TiFeO4 (C222)

The starting structure is Materials Project mp-1284893.

VASP relaxed the cell in PBEsol, with PBE PAW potentials (O, Ti_sv, Fe), a 520 eV cutoff, Gaussian smearing of 0.1 eV. A copy was also relaxed with the machine-learned potential PET-OMat-S.

Computing times, on virtual CPUs of a shared server
Method | k-points | One run
PBEsol (VASP) | 7×7×6 | 2 min on 8 CPUs
PET-OMat-S | n/a | under 1 s on 1 CPU
One run is the wall time to compute the 12-atom cell from scratch, at fixed geometry with those k-points, plus any analysis of its bands, orbitals and charges, which differs between methods.

To within 0.02 Å, the relaxed crystal has the higher symmetry I-4m2. In a test of crystals so near a higher symmetry, about one in twenty had stopped over 1 meV per atom short of its minimum. The density of states is a broadened average over interpolated bands, and can be 20% or more from the value at the Fermi level itself. PBEsol often misses the gap of magnetic compounds like this one. Bulk TiFeO4 was computed with one antiparallel order, which can lower its symmetry. At its relaxed geometry under PBEsol, the parallel order ends about 60 meV per magnetic atom higher, and no other order was tried. The k-mesh alone can make changes of about 3% in the density of states, so its trend here is hardly resolved.

data_TiFeO4
_symmetry_space_group_name_H-M 'C222'
_symmetry_Int_Tables_number 21
_cell_length_a 5.217
_cell_length_b 9.495
_cell_length_c 5.217
_cell_angle_alpha 90
_cell_angle_beta 90
_cell_angle_gamma 90
loop_
_atom_site_label
_atom_site_fract_x
_atom_site_fract_y
_atom_site_fract_z
O1 0.2499 0.5406 0.2497
O2 0 0.3025 0
O3 0 0.1981 0.5
Ti1 0.25 0.25 0.7497
Fe1 0 0 0.5
Fe2 0 0.5 0

At 0 K, PET-OMat-S finds no imaginary vibration in a supercell of 24 atoms.

Property | Method and value
Formation energy (eV/atom) | PBEsol gives −2.130
Volume per atom (Å³) | PBEsol gives 10.77, PET-OMat-S gives 11.66
Bulk modulus (GPa) | PET-OMat-S gives 142
Density of states within 0.4 eV of E_F (states/eV per atom) | PBEsol gives 0.41

It has no band gap in PBEsol, and the states at the Fermi level are mainly Fe d.